Relaxed structures: Fe2CoPt3

The outermost plane of Fe on both faces of a (010) film of Fe2CoPt3 was replaced by Mn, Cu or Ru. The film has 24 atoms in its cell. They relaxed, at the in-plane lattice that an earlier step gave it.

A (010) film of Fe2CoPt3, about 11 Å thick ({110} on the underlying tetragonal axes), spin-polarized, relaxed in PBEsol:
24
Lattice="7.4163 0 0 0 3.7869 0 0 0 22.499" pbc="T T F"
Pt 1.871 1.893 6.548
Pt 5.546 1.893 6.548
Fe 0 0 6.609
Co 3.708 0 6.622
Fe 3.708 1.893 8.346
Pt 1.863 0 8.422
Pt 5.553 0 8.422
Fe 0 1.893 8.37
Fe 0 0 10.3
Pt 1.87 1.893 10.311
Pt 5.546 1.893 10.311
Co 3.708 0 10.357
Co 3.708 1.893 12.142
Pt 1.87 0 12.188
Pt 5.546 0 12.188
Fe 0 1.893 12.199
Fe 0 0 14.129
Pt 1.863 1.893 14.077
Pt 5.553 1.893 14.077
Fe 3.708 0 14.153
Fe 0 1.893 15.89
Co 3.708 1.893 15.877
Pt 1.871 0 15.951
Pt 5.546 0 15.951

A (010) film of Fe2CoPt3, about 11 Å thick ({110} on the underlying tetragonal axes), spin-polarized, relaxed in r2SCAN:
24
Lattice="7.4163 0 0 0 3.7869 0 0 0 22.499" pbc="T T F"
Co 3.708 0 6.412
Pt 1.886 1.893 6.422
Pt 5.53 1.893 6.422
Fe 0 0 6.476
Pt 1.89 0 8.331
Pt 5.527 0 8.331
Fe 0 1.893 8.286
Fe 3.708 1.893 8.36
Fe 0 0 10.241
Co 3.708 0 10.303
Pt 1.851 1.893 10.283
Pt 5.565 1.893 10.283
Pt 1.851 0 12.216
Pt 5.565 0 12.216
Co 3.708 1.893 12.196
Fe 0 1.893 12.258
Fe 3.708 0 14.139
Fe 0 0 14.213
Pt 1.89 1.893 14.168
Pt 5.527 1.893 14.168
Fe 0 1.893 16.023
Pt 1.886 0 16.077
Pt 5.53 0 16.077
Co 3.708 1.893 16.087

A (010) film of Fe2CoPt3, about 11 Å thick ({110} on the underlying tetragonal axes), with Mn for the outermost Fe, spin-polarized, relaxed in PBEsol:
24
Lattice="7.4163 0 0 0 3.7869 0 0 0 22.4016" pbc="T T F"
Mn 0 0 6.346
Pt 1.901 1.893 6.492
Pt 5.515 1.893 6.492
Co 3.708 0 6.585
Fe 3.708 1.893 8.324
Pt 1.846 0 8.369
Pt 5.57 0 8.369
Fe 0 1.893 8.378
Fe 0 0 10.244
Co 3.708 0 10.291
Pt 1.876 1.893 10.263
Pt 5.54 1.893 10.263
Pt 1.876 0 12.139
Pt 5.54 0 12.139
Co 3.708 1.893 12.111
Fe 0 1.893 12.158
Fe 0 0 14.024
Pt 1.846 1.893 14.033
Pt 5.57 1.893 14.033
Fe 3.708 0 14.077
Co 3.708 1.893 15.816
Pt 1.901 0 15.91
Pt 5.515 0 15.91
Mn 0 1.893 16.055

A (010) film of Fe2CoPt3, about 11 Å thick ({110} on the underlying tetragonal axes), with Mn for the outermost Fe, spin-polarized, relaxed in r2SCAN:
24
Lattice="7.4163 0 0 0 3.7869 0 0 0 22.4016" pbc="T T F"
Mn 0 0 6.12
Co 3.708 0 6.388
Pt 1.917 1.893 6.372
Pt 5.499 1.893 6.372
Pt 1.833 0 8.278
Pt 5.583 0 8.278
Fe 0 1.893 8.295
Fe 3.708 1.893 8.316
Fe 0 0 10.247
Co 3.708 0 10.213
Pt 1.883 1.893 10.233
Pt 5.533 1.893 10.233
Pt 1.883 0 12.169
Pt 5.533 0 12.169
Fe 0 1.893 12.155
Co 3.708 1.893 12.189
Fe 0 0 14.106
Fe 3.708 0 14.085
Pt 1.833 1.893 14.124
Pt 5.583 1.893 14.124
Pt 1.917 0 16.029
Pt 5.499 0 16.029
Co 3.708 1.893 16.013
Mn 0 1.893 16.282

A (010) film of Fe2CoPt3, about 11 Å thick ({110} on the underlying tetragonal axes), with Cu for the outermost Fe, spin-polarized, relaxed in PBEsol:
24
Lattice="7.4163 0 0 0 3.7869 0 0 0 22.4016" pbc="T T F"
Cu 0 0 6.497
Pt 1.86 1.893 6.499
Pt 5.556 1.893 6.499
Co 3.708 0 6.624
Fe 0 1.893 8.329
Fe 3.708 1.893 8.268
Pt 1.862 0 8.379
Pt 5.554 0 8.379
Fe 0 0 10.28
Co 3.708 0 10.285
Pt 1.873 1.893 10.261
Pt 5.544 1.893 10.261
Pt 1.873 0 12.141
Pt 5.544 0 12.141
Fe 0 1.893 12.122
Co 3.708 1.893 12.117
Pt 1.862 1.893 14.023
Pt 5.554 1.893 14.023
Fe 0 0 14.072
Fe 3.708 0 14.133
Co 3.708 1.893 15.777
Pt 1.86 0 15.902
Pt 5.556 0 15.902
Cu 0 1.893 15.904

A (010) film of Fe2CoPt3, about 11 Å thick ({110} on the underlying tetragonal axes), with Cu for the outermost Fe, spin-polarized, relaxed in r2SCAN:
24
Lattice="7.4163 0 0 0 3.7869 0 0 0 22.4016" pbc="T T F"
Cu 0 0 6.341
Co 3.708 0 6.438
Pt 1.873 1.893 6.383
Pt 5.543 1.893 6.383
Fe 0 1.893 8.225
Pt 1.841 0 8.289
Pt 5.575 0 8.289
Fe 3.708 1.893 8.29
Co 3.708 0 10.2
Pt 1.878 1.893 10.233
Pt 5.538 1.893 10.233
Fe 0 0 10.273
Fe 0 1.893 12.129
Pt 1.878 0 12.169
Pt 5.538 0 12.169
Co 3.708 1.893 12.202
Fe 3.708 0 14.112
Pt 1.841 1.893 14.112
Pt 5.575 1.893 14.112
Fe 0 0 14.176
Pt 1.873 0 16.019
Pt 5.543 0 16.019
Co 3.708 1.893 15.963
Cu 0 1.893 16.061

A (010) film of Fe2CoPt3, about 11 Å thick ({110} on the underlying tetragonal axes), with Ru for the outermost Fe, spin-polarized, relaxed in PBEsol:
24
Lattice="7.4163 0 0 0 3.7869 0 0 0 22.4016" pbc="T T F"
Ru 0 0 6.536
Pt 1.906 1.893 6.493
Pt 5.51 1.893 6.493
Co 3.708 0 6.557
Fe 0 1.893 8.26
Fe 3.708 1.893 8.306
Pt 1.869 0 8.378
Pt 5.547 0 8.378
Fe 0 0 10.282
Co 3.708 0 10.295
Pt 1.867 1.893 10.26
Pt 5.549 1.893 10.26
Pt 1.867 0 12.142
Pt 5.549 0 12.142
Fe 0 1.893 12.12
Co 3.708 1.893 12.106
Pt 1.869 1.893 14.024
Pt 5.547 1.893 14.024
Fe 0 0 14.142
Fe 3.708 0 14.095
Co 3.708 1.893 15.845
Pt 1.906 0 15.909
Pt 5.51 0 15.909
Ru 0 1.893 15.865

A (010) film of Fe2CoPt3, about 11 Å thick ({110} on the underlying tetragonal axes), with Ru for the outermost Fe, spin-polarized, relaxed in r2SCAN:
24
Lattice="7.4163 0 0 0 3.7869 0 0 0 22.4016" pbc="T T F"
Ru 0 0 6.349
Co 3.708 0 6.334
Pt 1.954 1.893 6.376
Pt 5.462 1.893 6.376
Fe 0 1.893 8.158
Pt 1.887 0 8.293
Pt 5.53 0 8.293
Fe 3.708 1.893 8.351
Fe 0 0 10.195
Pt 1.836 1.893 10.237
Pt 5.58 1.893 10.237
Co 3.708 0 10.259
Co 3.708 1.893 12.143
Pt 1.836 0 12.165
Pt 5.58 0 12.165
Fe 0 1.893 12.207
Fe 3.708 0 14.051
Pt 1.887 1.893 14.109
Pt 5.53 1.893 14.109
Fe 0 0 14.243
Pt 1.954 0 16.026
Pt 5.462 0 16.026
Ru 0 1.893 16.053
Co 3.708 1.893 16.067
